Relaxed structures: La3Sc3Tl2C2

In La3Sc3Tl2C2, every Tl atom was replaced by Zn, In or Hg. Each began in the structure of La3Sc3Tl2C2, and the atoms and the lattice relaxed within its symmetry.

La3Sc3Hg2C2 (P-4m2), held on the lattice of La3Sc3Tl2C2, relaxed in PBEsol (Quantum ESPRESSO):
{"group": "P-4m2", "cell": {"a": 4.804, "c": 9.822}, "sites": [["C", "2f", 0.5, 0.5, 0.2216], ["Hg", "1a", 0, 0, 0], ["Hg", "1d", 0, 0, 0.5], ["La", "1c", 0.5, 0.5, 0.5], ["La", "2g", 0, 0.5, 0.2622], ["Sc", "1b", 0.5, 0.5, 0], ["Sc", "2g", 0, 0.5, 0.7869]]}
